Relaxed structures: KGdMo2O6

In KGdMo2O6, every Mo atom was replaced by Cr or W. Each began in the structure of KGdMo2O6, and the atoms and the lattice relaxed within its symmetry.

KGdCr2O6 (P4/mmm), held on the lattice of KGdMo2O6, spin-polarized, relaxed in PBE (VASP):
{"group": "P4/mmm", "cell": {"a": 3.983, "c": 7.88}, "sites": [["Cr", "2g", 0, 0, 0.2476], ["Gd", "1d", 0.5, 0.5, 0.5], ["K", "1c", 0.5, 0.5, 0], ["O", "1a", 0, 0, 0], ["O", "1b", 0, 0, 0.5], ["O", "4i", 0, 0.5, 0.2819]]}
